Relaxed structures: CdHg2STe2

In CdHg2STe2, one Hg atom in 10 (next to 4 Te) was replaced by Ga, Sb or Au. All runs used one cell of 30 atoms, in which the atoms and the lattice relaxed.

Ga substituting for Hg (next to 4 Te) in CdHg2STe2 (Imm2), 1 in 10, relaxed in r2SCAN:
30
Lattice="-4.5205 -8.9504 0 9.0428 -4.4761 0 -2.2612 6.7132 9.4454" pbc="T T T"
Hg 0.001 -8.951 0.211
Hg 4.573 -8.963 0.27
Hg -0.021 -4.456 0.272
Hg 4.543 -4.495 0.272
Hg -0.051 0.012 0.27
S -2.27 -8.983 1.564
S 2.271 -8.919 1.564
S -2.245 -4.494 1.641
S 2.261 -4.476 1.594
S 6.767 -4.457 1.641
Cd -2.258 -6.773 2.891
Cd 2.24 -6.715 2.897
Cd -2.26 -2.238 2.92
Cd 2.282 -2.236 2.897
Cd 6.78 -2.178 2.891
Te 4.505 -6.62 4.573
Te 0.017 -2.331 4.573
Te 0 2.238 4.562
Te -0.01 -6.82 4.68
Te 4.532 -2.131 4.68
Hg -4.588 -4.424 6.213
Hg 0.067 -0.051 6.213
Ga 4.521 0 6.278
Hg -0.066 -4.503 6.393
Hg 4.588 -4.448 6.393
Te 2.394 -0.011 7.879
Te -2.394 4.486 7.879
Te -2.369 -4.5 7.985
Te 2.261 -4.476 7.989
Te -2.152 0.025 7.985

Ga substituting for Hg (next to 4 Te) in CdHg2STe2 (Imm2), 1 in 10, relaxed in PBEsol:
30
Lattice="-4.4711 -8.8608 0 8.9409 -4.4297 0 -2.2349 6.6452 9.3762" pbc="T T T"
Hg -0.001 -8.86 0.218
Hg 4.52 -8.869 0.267
Hg -0.019 -4.416 0.266
Hg 4.489 -4.444 0.266
Hg -0.05 0.009 0.267
S -2.245 -8.889 1.55
S 2.244 -8.832 1.55
S -2.221 -4.447 1.625
S 2.235 -4.43 1.578
S 6.691 -4.413 1.625
Cd -2.235 -6.702 2.872
Cd 2.219 -6.648 2.876
Cd -2.235 -2.215 2.902
Cd 2.252 -2.213 2.876
Cd 6.705 -2.159 2.872
Te 4.454 -6.561 4.546
Te 0.016 -2.299 4.546
Te 0 2.215 4.534
Te -0.009 -6.742 4.633
Te 4.479 -2.118 4.633
Hg -4.531 -4.387 6.18
Hg 0.06 -0.044 6.18
Ga 4.471 0 6.236
Hg -0.055 -4.463 6.33
Hg 4.525 -4.397 6.33
Te 2.352 -0.01 7.835
Te -2.351 4.44 7.835
Te -2.33 -4.451 7.923
Te 2.235 -4.43 7.929
Te -2.141 0.02 7.923

Sb substituting for Hg (next to 4 Te) in CdHg2STe2 (Imm2), 1 in 10, relaxed in r2SCAN:
30
Lattice="-4.5572 -8.9918 0 9.1102 -4.4937 0 -2.2765 6.7428 9.5688" pbc="T T T"
Hg 4.566 -9.059 0.306
Hg -0.002 -8.991 0.253
Hg -0.009 -4.587 0.324
Hg 4.563 -4.403 0.324
Hg -0.012 0.069 0.306
S -2.277 -8.987 1.603
S 2.274 -8.995 1.603
S -2.277 -4.493 1.628
S 2.277 -4.495 1.624
S 6.831 -4.497 1.628
Cd -2.318 -6.755 2.901
Cd 2.327 -6.756 2.891
Cd -2.278 -2.248 2.942
Cd 2.227 -2.234 2.891
Cd 6.872 -2.235 2.901
Te 0.006 -6.663 4.543
Te 4.547 -2.327 4.543
Te 4.555 -6.712 4.625
Te -0.001 -2.278 4.625
Te 0 2.248 4.628
Hg -4.531 -4.474 6.313
Hg -0.025 -0.022 6.313
Hg -0.022 -4.479 6.426
Hg 4.576 -4.512 6.426
Sb 4.556 0.001 6.442
Te -2.306 -4.495 8.077
Te 2.277 -4.495 8.069
Te -2.25 -0.001 8.077
Te 2.168 0.012 8.189
Te -2.167 4.484 8.189

Sb substituting for Hg (next to 4 Te) in CdHg2STe2 (Imm2), 1 in 10, relaxed in PBEsol:
30
Lattice="-4.506 -8.9007 0 9.0067 -4.4476 0 -2.2503 6.6741 9.49" pbc="T T T"
Hg -0.002 -8.9 0.246
Hg 4.515 -8.962 0.302
Hg -0.011 -4.536 0.321
Hg 4.512 -4.363 0.321
Hg -0.014 0.064 0.302
S -2.25 -8.898 1.584
S 2.246 -8.901 1.584
S 6.755 -4.451 1.614
S -2.253 -4.447 1.614
S 2.251 -4.449 1.607
Cd -2.295 -6.689 2.878
Cd 2.302 -6.687 2.87
Cd -2.252 -2.225 2.923
Cd 2.199 -2.211 2.87
Cd 6.797 -2.209 2.878
Te 0.005 -6.588 4.503
Te 4.496 -2.311 4.503
Te 4.503 -6.635 4.592
Te -0.001 -2.264 4.592
Te 0.001 2.225 4.596
Hg -4.491 -4.425 6.261
Hg -0.014 -0.026 6.261
Hg 4.526 -4.455 6.377
Hg -0.024 -4.444 6.377
Sb 4.504 0.001 6.379
Te -2.287 -4.45 8.009
Te 2.251 -4.449 8.003
Te -2.218 -0.001 8.009
Te 2.137 0.013 8.125
Te -2.136 4.437 8.125

Au substituting for Hg (next to 4 Te) in CdHg2STe2 (Imm2), 1 in 10, relaxed in r2SCAN:
30
Lattice="-4.4874 -8.8503 0 8.9954 -4.4355 0 -2.254 6.6429 9.5247" pbc="T T T"
Hg 0.008 -8.854 0.242
Hg 4.48 -8.816 0.231
Hg 4.475 -4.487 0.238
Hg 0.029 -4.372 0.238
Hg 0.024 -0.042 0.231
S -2.239 -8.851 1.612
S 2.256 -8.858 1.612
S -2.245 -4.42 1.596
S 2.252 -4.429 1.63
S 6.749 -4.439 1.596
Cd -2.241 -6.621 2.932
Cd -2.246 -2.212 2.927
Cd 6.745 -2.238 2.932
Cd 2.24 -6.649 2.953
Cd 2.264 -2.209 2.953
Te -0.006 -6.735 4.649
Te 4.504 -6.636 4.645
Te 0 -2.222 4.645
Te 4.51 -2.123 4.649
Te -0.002 2.214 4.643
Hg 0.011 -4.487 6.327
Hg 4.493 -4.372 6.327
Au 4.496 -0.004 6.313
Hg -4.535 -4.423 6.409
Hg 0.044 0 6.409
Te 2.252 -4.429 8.047
Te 2.358 -0.006 7.985
Te -2.363 4.434 7.985
Te -2.238 -4.443 8.052
Te -2.254 0.02 8.052

Au substituting for Hg (next to 4 Te) in CdHg2STe2 (Imm2), 1 in 10, relaxed in PBEsol:
30
Lattice="-4.4251 -8.7819 0 8.8673 -4.3994 0 -2.2211 6.5907 9.4685" pbc="T T T"
Hg 0.007 -8.785 0.247
Hg 4.417 -8.755 0.234
Hg 4.418 -4.444 0.237
Hg 0.021 -4.345 0.237
Hg 0.022 -0.034 0.234
S -2.208 -8.782 1.605
S 2.221 -8.789 1.605
S -2.214 -4.387 1.588
S 2.219 -4.394 1.612
S 6.653 -4.401 1.588
Cd -2.202 -6.57 2.915
Cd 2.199 -6.592 2.929
Cd -2.214 -2.195 2.907
Cd 2.239 -2.197 2.929
Cd 6.641 -2.219 2.915
Te -0.006 -6.684 4.636
Te 4.435 -6.587 4.615
Te 0.004 -2.202 4.615
Te 4.444 -2.105 4.636
Te -0.002 2.196 4.617
Hg 0.006 -4.443 6.284
Hg 4.433 -4.346 6.284
Au 4.432 -0.003 6.29
Hg -4.47 -4.388 6.355
Hg 0.041 -0.001 6.355
Te 2.324 -0.007 7.943
Te -2.328 4.4 7.943
Te -2.211 -4.405 8.002
Te 2.219 -4.394 7.996
Te -2.218 0.016 8.002
